Relaxed structures: LaZn3Si

In LaZn3Si, a fraction x of the Zn atoms was replaced by Hg. Every composition used one cell of 10 atoms with 6 of these sites, and the atoms and the lattice relaxed.

LaZn3Si (Fmm2), relaxed in SOGGA (VASP):
{"group": "Fmm2", "cell": {"a": 5.837, "b": 5.854, "c": 10.519}, "sites": [["La", "4a", 0, 0, 0.9996], ["Si", "4a", 0, 0, 0.3926], ["Zn", "4a", 0, 0, 0.622], ["Zn", "8b", 0.25, 0.25, 0.2553]]}

LaZn2HgSi (Fmm2), relaxed in r2SCAN (our DFT code):
{"group": "Fmm2", "cell": {"a": 6.046, "b": 6.053, "c": 11.101}, "sites": [["Hg", "4a", 0, 0, 0.6219], ["La", "4a", 0, 0, 0.9899], ["Si", "4a", 0, 0, 0.3885], ["Zn", "8b", 0.25, 0.25, 0.2623]]}

LaZn2HgSi (Fmm2), relaxed in PBEsol (our DFT code):
{"group": "Fmm2", "cell": {"a": 5.981, "b": 5.989, "c": 11.013}, "sites": [["Hg", "4a", 0, 0, 0.6212], ["La", "4a", 0, 0, 0.9889], ["Si", "4a", 0, 0, 0.3892], ["Zn", "8b", 0.25, 0.25, 0.2628]]}

LaZn2HgSi (Fmm2), relaxed in r2SCAN+SOC (our DFT code):
{"group": "Fmm2", "cell": {"a": 6.041, "b": 6.053, "c": 11.055}, "sites": [["Hg", "4a", 0, 0, 0.6219], ["La", "4a", 0, 0, 0.9905], ["Si", "4a", 0, 0, 0.3888], ["Zn", "8b", 0.25, 0.25, 0.2619]]}

LaZn2HgSi (started in Fmm2), relaxed in HSE06 (our DFT code):
{"group": "I4mm", "cell": {"a": 4.277, "c": 11.237}, "sites": [["Hg", "2a", 0, 0, 0.3789], ["La", "2a", 0, 0, 0.0119], ["Si", "2a", 0, 0, 0.6085], ["Zn", "4b", 0, 0.5, 0.2379]]}

La2Zn3Hg3Si2 (C2), relaxed in PBEsol (our DFT code):
{"group": "C2", "cell": {"a": 6.094, "b": 10.91, "c": 6.116, "beta": 90.35}, "sites": [["Hg", "2a", 0, 0.5032, 0], ["Hg", "2b", 0, 0.0021, 0.5], ["Hg", "2b", 0, 0.497, 0.5], ["La", "4c", 0.2475, 0.2511, 0.2518], ["Si", "4c", 0.2442, 0.1506, 0.7574], ["Zn", "2a", 0, 0.0104, 0], ["Zn", "4c", 0.2345, 0.8668, 0.2335]]}

La2Zn3Hg3Si2 (C2), relaxed in SOGGA (VASP):
{"group": "C2", "cell": {"a": 6.061, "b": 10.898, "c": 6.08, "beta": 90.34}, "sites": [["Hg", "2a", 0, 0.5035, 0], ["Hg", "2b", 0, 0.0025, 0.5], ["Hg", "2b", 0, 0.4982, 0.5], ["La", "4c", 0.2476, 0.2509, 0.2519], ["Si", "4c", 0.2441, 0.1504, 0.7574], ["Zn", "2a", 0, 0.0103, 0], ["Zn", "4c", 0.2352, 0.8663, 0.2342]]}

La2Zn3Hg3Si2 (C2), relaxed in r2SCAN+SOC (our DFT code):
{"group": "C2", "cell": {"a": 6.163, "b": 10.939, "c": 6.191, "beta": 90.29}, "sites": [["Hg", "2a", 0, 0.5018, 0], ["Hg", "2a", 0, 0.9961, 0], ["Hg", "2b", 0, 0.0028, 0.5], ["La", "4c", 0.2476, 0.753, 0.7516], ["Si", "4c", 0.2441, 0.6497, 0.2577], ["Zn", "2b", 0, 0.5095, 0.5], ["Zn", "4c", 0.2354, 0.3671, 0.7343]]}

La2Zn3Hg3Si2 (C2), relaxed in HSE06 (our DFT code):
{"group": "C2", "cell": {"a": 6.151, "b": 11.134, "c": 6.171, "beta": 90.27}, "sites": [["Hg", "2a", 0, 0.5022, 0], ["Hg", "2a", 0, 0.9971, 0], ["Hg", "2b", 0, 0.0035, 0.5], ["La", "4c", 0.2473, 0.7505, 0.7519], ["Si", "4c", 0.245, 0.6512, 0.2566], ["Zn", "2b", 0, 0.5109, 0.5], ["Zn", "4c", 0.2361, 0.3663, 0.7349]]}

La2ZnHg5Si2 (Amm2), relaxed in PBEsol (our DFT code):
{"group": "Amm2", "cell": {"a": 6.29, "b": 6.234, "c": 11.201}, "sites": [["Hg", "2a", 0, 0, 0.6097], ["Hg", "8f", 0.2609, 0.2466, 0.2575], ["La", "2a", 0, 0, 0.996], ["La", "2b", 0.5, 0, 0.5026], ["Si", "2a", 0, 0, 0.3895], ["Si", "2b", 0.5, 0, 0.9065], ["Zn", "2b", 0.5, 0, 0.1155]]}

La2ZnHg5Si2 (Amm2), relaxed in r2SCAN+SOC (our DFT code):
{"group": "Amm2", "cell": {"a": 6.371, "b": 6.315, "c": 11.174}, "sites": [["Hg", "2a", 0, 0, 0.61], ["Hg", "8f", 0.2612, 0.2458, 0.2568], ["La", "2a", 0, 0, 0.9985], ["La", "2b", 0.5, 0, 0.5056], ["Si", "2a", 0, 0, 0.3883], ["Si", "2b", 0.5, 0, 0.9048], ["Zn", "2b", 0.5, 0, 0.1155]]}

La2ZnHg5Si2 (Amm2), relaxed in HSE06 (our DFT code):
{"group": "Amm2", "cell": {"a": 6.33, "b": 6.282, "c": 11.419}, "sites": [["Hg", "2a", 0, 0, 0.3894], ["Hg", "8f", 0.26, 0.2461, 0.7429], ["La", "2a", 0, 0, 0.0055], ["La", "2b", 0.5, 0, 0.4985], ["Si", "2a", 0, 0, 0.6075], ["Si", "2b", 0.5, 0, 0.093], ["Zn", "2b", 0.5, 0, 0.8848]]}

LaHg3Si (Fmm2), relaxed in r2SCAN (our DFT code):
{"group": "Fmm2", "cell": {"a": 6.381, "b": 6.41, "c": 11.572}, "sites": [["Hg", "4a", 0, 0, 0.6102], ["Hg", "8b", 0.25, 0.25, 0.2618], ["La", "4a", 0, 0, 0.9959], ["Si", "4a", 0, 0, 0.3953]]}

LaHg3Si (Fmm2), relaxed in PBEsol (our DFT code):
{"group": "Fmm2", "cell": {"a": 6.297, "b": 6.319, "c": 11.466}, "sites": [["Hg", "4a", 0, 0, 0.6098], ["Hg", "8b", 0.25, 0.25, 0.2627], ["La", "4a", 0, 0, 0.9951], ["Si", "4a", 0, 0, 0.3947]]}

LaHg3Si (Fmm2), relaxed in SOGGA (VASP):
{"group": "Fmm2", "cell": {"a": 6.261, "b": 6.281, "c": 11.458}, "sites": [["Hg", "4a", 0, 0, 0.6093], ["Hg", "8b", 0.25, 0.25, 0.2629], ["La", "4a", 0, 0, 0.9951], ["Si", "4a", 0, 0, 0.3946]]}

LaHg3Si (Fmm2), relaxed in r2SCAN+SOC (our DFT code):
{"group": "Fmm2", "cell": {"a": 6.378, "b": 6.408, "c": 11.4}, "sites": [["Hg", "4a", 0, 0, 0.6094], ["Hg", "8b", 0.25, 0.25, 0.2623], ["La", "4a", 0, 0, 0.9984], ["Si", "4a", 0, 0, 0.3925]]}

LaHg3Si (Fmm2), relaxed in TM (VASP):
{"group": "Fmm2", "cell": {"a": 6.28, "b": 6.296, "c": 11.634}, "sites": [["Hg", "4a", 0, 0, 0.6096], ["Hg", "8b", 0.25, 0.25, 0.2624], ["La", "4a", 0, 0, 0.9939], ["Si", "4a", 0, 0, 0.3966]]}

LaHg3Si (Fmm2), relaxed in HSE06 (our DFT code):
{"group": "Fmm2", "cell": {"a": 6.343, "b": 6.356, "c": 11.671}, "sites": [["Hg", "4a", 0, 0, 0.6105], ["Hg", "8b", 0.25, 0.25, 0.2618], ["La", "4a", 0, 0, 0.9937], ["Si", "4a", 0, 0, 0.397]]}
